Relaxed structures: Pb4CdS3Se2

Biaxial strain was applied to Pb4CdS3Se2 in the (110) plane. Positive strain is tensile. The atoms and the rest of the lattice relaxed, so that the only stress is the imposed one.

Pb4CdS3Se2 (I4mm), relaxed in HISS:
{"group": "I4mm", "cell": {"a": 4.222, "c": 29.663}, "sites": [["Cd", "2a", 0, 0, 0.3973], ["Pb", "2a", 0, 0, 0.1992], ["Pb", "2a", 0, 0, 0.6024], ["Pb", "2a", 0, 0, 0.8034], ["Pb", "2a", 0, 0, 0.9973], ["S", "2a", 0, 0, 0.1048], ["S", "2a", 0, 0, 0.3088], ["S", "2a", 0, 0, 0.6968], ["Se", "2a", 0, 0, 0.4906], ["Se", "2a", 0, 0, 0.8997]]}

Pb4CdS3Se2 (I4mm), +0.75% biaxial strain in the (110) plane, relaxed in HSE06:
{"group": "Fmm2", "cell": {"a": 5.979, "b": 6.033, "c": 29.955}, "sites": [["Cd", "4a", 0, 0, 0.6028], ["Pb", "4a", 0, 0, 0.003], ["Pb", "4a", 0, 0, 0.1964], ["Pb", "4a", 0, 0, 0.3973], ["Pb", "4a", 0, 0, 0.8012], ["S", "4a", 0, 0, 0.3031], ["S", "4a", 0, 0, 0.6911], ["S", "4a", 0, 0, 0.8953], ["Se", "4a", 0, 0, 0.1003], ["Se", "4a", 0, 0, 0.5096]]}

Pb4CdS3Se2 (I4mm), +0.75% biaxial strain in the (110) plane, relaxed in PBEsol:
{"group": "Fmm2", "cell": {"a": 5.904, "b": 5.958, "c": 29.557}, "sites": [["Cd", "4a", 0, 0, 0.6031], ["Pb", "4a", 0, 0, 0.0008], ["Pb", "4a", 0, 0, 0.1981], ["Pb", "4a", 0, 0, 0.3985], ["Pb", "4a", 0, 0, 0.7996], ["S", "4a", 0, 0, 0.3017], ["S", "4a", 0, 0, 0.6931], ["S", "4a", 0, 0, 0.8966], ["Se", "4a", 0, 0, 0.1001], ["Se", "4a", 0, 0, 0.5084]]}

Pb4CdS3Se2 (I4mm), +0.75% biaxial strain in the (110) plane, relaxed in r2SCAN:
{"group": "Fmm2", "cell": {"a": 5.979, "b": 6.035, "c": 29.959}, "sites": [["Cd", "4a", 0, 0, 0.6028], ["Pb", "4a", 0, 0, 0.0024], ["Pb", "4a", 0, 0, 0.1969], ["Pb", "4a", 0, 0, 0.3977], ["Pb", "4a", 0, 0, 0.8005], ["S", "4a", 0, 0, 0.3029], ["S", "4a", 0, 0, 0.6915], ["S", "4a", 0, 0, 0.8955], ["Se", "4a", 0, 0, 0.1004], ["Se", "4a", 0, 0, 0.5094]]}

Pb4CdS3Se2 (I4mm), +1.5% biaxial strain in the (110) plane, relaxed in HSE06:
{"group": "Fmm2", "cell": {"a": 5.971, "b": 6.078, "c": 30.178}, "sites": [["Cd", "4a", 0, 0, 0.6027], ["Pb", "4a", 0, 0, 0.0038], ["Pb", "4a", 0, 0, 0.1956], ["Pb", "4a", 0, 0, 0.3967], ["Pb", "4a", 0, 0, 0.8018], ["S", "4a", 0, 0, 0.3037], ["S", "4a", 0, 0, 0.6902], ["S", "4a", 0, 0, 0.8948], ["Se", "4a", 0, 0, 0.1004], ["Se", "4a", 0, 0, 0.5103]]}

Pb4CdS3Se2 (I4mm), +1.5% biaxial strain in the (110) plane, relaxed in PBEsol:
{"group": "Fmm2", "cell": {"a": 5.894, "b": 6.003, "c": 29.777}, "sites": [["Cd", "4a", 0, 0, 0.6031], ["Pb", "4a", 0, 0, 0.0013], ["Pb", "4a", 0, 0, 0.1976], ["Pb", "4a", 0, 0, 0.3981], ["Pb", "4a", 0, 0, 0.8], ["S", "4a", 0, 0, 0.302], ["S", "4a", 0, 0, 0.6926], ["S", "4a", 0, 0, 0.8963], ["Se", "4a", 0, 0, 0.1002], ["Se", "4a", 0, 0, 0.5088]]}

Pb4CdS3Se2 (I4mm), +1.5% biaxial strain in the (110) plane, relaxed in r2SCAN:
{"group": "Fmm2", "cell": {"a": 5.971, "b": 6.08, "c": 30.182}, "sites": [["Cd", "4a", 0, 0, 0.6027], ["Pb", "4a", 0, 0, 0.0031], ["Pb", "4a", 0, 0, 0.1962], ["Pb", "4a", 0, 0, 0.3972], ["Pb", "4a", 0, 0, 0.8011], ["S", "4a", 0, 0, 0.3034], ["S", "4a", 0, 0, 0.6907], ["S", "4a", 0, 0, 0.895], ["Se", "4a", 0, 0, 0.1004], ["Se", "4a", 0, 0, 0.51]]}

Pb4CdS3Se2 (I4mm), +2.25% biaxial strain in the (110) plane, relaxed in HSE06:
{"group": "Fmm2", "cell": {"a": 5.965, "b": 6.123, "c": 30.401}, "sites": [["Cd", "4a", 0, 0, 0.6027], ["Pb", "4a", 0, 0, 0.0047], ["Pb", "4a", 0, 0, 0.1948], ["Pb", "4a", 0, 0, 0.3961], ["Pb", "4a", 0, 0, 0.8024], ["S", "4a", 0, 0, 0.3043], ["S", "4a", 0, 0, 0.6893], ["S", "4a", 0, 0, 0.8942], ["Se", "4a", 0, 0, 0.1004], ["Se", "4a", 0, 0, 0.5111]]}

Pb4CdS3Se2 (I4mm), +2.25% biaxial strain in the (110) plane, relaxed in PBEsol:
{"group": "Fmm2", "cell": {"a": 5.885, "b": 6.047, "c": 29.997}, "sites": [["Cd", "4a", 0, 0, 0.6031], ["Pb", "4a", 0, 0, 0.0019], ["Pb", "4a", 0, 0, 0.1971], ["Pb", "4a", 0, 0, 0.3977], ["Pb", "4a", 0, 0, 0.8005], ["S", "4a", 0, 0, 0.3023], ["S", "4a", 0, 0, 0.6919], ["S", "4a", 0, 0, 0.8959], ["Se", "4a", 0, 0, 0.1002], ["Se", "4a", 0, 0, 0.5093]]}

Pb4CdS3Se2 (I4mm), +2.25% biaxial strain in the (110) plane, relaxed in r2SCAN:
{"group": "Fmm2", "cell": {"a": 5.964, "b": 6.125, "c": 30.405}, "sites": [["Cd", "4a", 0, 0, 0.6027], ["Pb", "4a", 0, 0, 0.004], ["Pb", "4a", 0, 0, 0.1955], ["Pb", "4a", 0, 0, 0.3967], ["Pb", "4a", 0, 0, 0.8017], ["S", "4a", 0, 0, 0.304], ["S", "4a", 0, 0, 0.6898], ["S", "4a", 0, 0, 0.8944], ["Se", "4a", 0, 0, 0.1004], ["Se", "4a", 0, 0, 0.5108]]}

Pb4CdS3Se2 (I4mm), +2.25% biaxial strain in the (110) plane, relaxed in HISS:
{"group": "Fmm2", "cell": {"a": 5.947, "b": 6.106, "c": 30.32}, "sites": [["Cd", "4a", 0, 0, 0.6026], ["Pb", "4a", 0, 0, 0.0051], ["Pb", "4a", 0, 0, 0.1945], ["Pb", "4a", 0, 0, 0.3961], ["Pb", "4a", 0, 0, 0.8025], ["S", "4a", 0, 0, 0.305], ["S", "4a", 0, 0, 0.6887], ["S", "4a", 0, 0, 0.8936], ["Se", "4a", 0, 0, 0.1004], ["Se", "4a", 0, 0, 0.5116]]}

Pb4CdS3Se2 (I4mm), +2.25% biaxial strain in the (110) plane, other dimensions held, relaxed in HSE06:
{"group": "Fmm2", "cell": {"a": 5.988, "b": 6.123, "c": 30.401}, "sites": [["Cd", "4a", 0, 0, 0.6027], ["Pb", "4a", 0, 0, 0.0049], ["Pb", "4a", 0, 0, 0.1946], ["Pb", "4a", 0, 0, 0.3961], ["Pb", "4a", 0, 0, 0.8025], ["S", "4a", 0, 0, 0.3044], ["S", "4a", 0, 0, 0.6891], ["S", "4a", 0, 0, 0.8941], ["Se", "4a", 0, 0, 0.1004], ["Se", "4a", 0, 0, 0.5112]]}

Pb4CdS3Se2 (I4mm), +2.25% biaxial strain in the (110) plane, other dimensions held, relaxed in PBEsol:
{"group": "Fmm2", "cell": {"a": 5.914, "b": 6.047, "c": 29.997}, "sites": [["Cd", "4a", 0, 0, 0.6031], ["Pb", "4a", 0, 0, 0.0021], ["Pb", "4a", 0, 0, 0.197], ["Pb", "4a", 0, 0, 0.3976], ["Pb", "4a", 0, 0, 0.8006], ["S", "4a", 0, 0, 0.3024], ["S", "4a", 0, 0, 0.6918], ["S", "4a", 0, 0, 0.8959], ["Se", "4a", 0, 0, 0.1002], ["Se", "4a", 0, 0, 0.5094]]}

Pb4CdS3Se2 (I4mm), +2.25% biaxial strain in the (110) plane, other dimensions held, relaxed in r2SCAN:
{"group": "Fmm2", "cell": {"a": 5.99, "b": 6.125, "c": 30.405}, "sites": [["Cd", "4a", 0, 0, 0.6027], ["Pb", "4a", 0, 0, 0.0041], ["Pb", "4a", 0, 0, 0.1954], ["Pb", "4a", 0, 0, 0.3966], ["Pb", "4a", 0, 0, 0.8018], ["S", "4a", 0, 0, 0.3041], ["S", "4a", 0, 0, 0.6897], ["S", "4a", 0, 0, 0.8944], ["Se", "4a", 0, 0, 0.1004], ["Se", "4a", 0, 0, 0.5109]]}
